Computed properties of CsRb2Au3Br6 (C2/m)

CsRb2Au3Br6 was derived from KAuBr2 (R-3m) by replacing 33.3% of the K by Cs in an ordered pattern, then replacing K by Rb.

How was it computed?
We optimised the atoms and lattice with plane-wave r2SCAN in our DFT code, keeping the symmetry. We then ran the hybrid HSE06 (our DFT code) on the result. For comparison we relaxed it with PBEsol (our DFT code).

Computing times, on virtual CPUs of a shared AMD EPYC server
Method | k-points | One run
r2SCAN (our DFT code) | 4×4×4 | 74 s on 2 CPUs
PBEsol (our DFT code) | 4×4×4 | 82 s on 1 CPU
r2SCAN+SOC (our DFT code) | 4×4×4 | 49 s on 6 CPUs
MS-B86bl (VASP) | 4×4×4 | not given
B1WC (VASP) | 2×2×2 | not given
HSE06 (our DFT code) | 2×2×2 | 39 s on 2 CPUs
One run is the wall time to compute the 12-atom cell from scratch, at fixed geometry with those k-points, plus any analysis of its bands, orbitals and charges, which differs between methods.

The formation energy's elemental references include the Br2 molecule.

Where are the atoms?
The crystal is monoclinic (C2/m). Its primitive cell in extended XYZ format, in Å:
12
Lattice="2.835 -1.6368 -7.4794 -0.0004 -9.8295 0.0005 -8.5124 -4.9151 -0.0005" pbc="T T T"
Cs 0 0 0
Rb -2.834 -4.909 0
Rb -5.678 -9.835 0
Br -2.719 -8.26 -6.135
Br -5.681 -12.976 -6.137
Br -0.116 -3.337 -6.137
Br 0.003 -3.406 -1.342
Br -2.959 -8.121 -1.345
Br -5.562 -13.044 -1.342
Au -2.839 -8.191 -3.74
Au -5.623 -13.013 -3.74
Au -0.055 -3.368 -3.74

What does the calculation predict?
Property | r2SCAN | HSE06 | PBEsol
Band gap (eV) | 3.64 | 4.46 | 3.21
Formation energy (eV/atom) | −1.131 | n/a | −0.981
Volume per atom (Å³) | 52.15 | n/a | 50.54
Harmonic-mean electron mass (m_e) | 0.616 | n/a | 0.599
Long-wavelength refractive index | 1.52 | n/a | 1.56
Highest TO phonon at Γ (cm⁻¹) | 246 | n/a | 254

In r2SCAN the gap is indirect; the valence edge is mainly Br p and Au d. The machine-learned potential PET-MAD-S 1.6 has no result, as it relaxes the parent to another structure.

What is known of its stability?
At 0 K, r2SCAN finds a vibration that is very soft or unstable.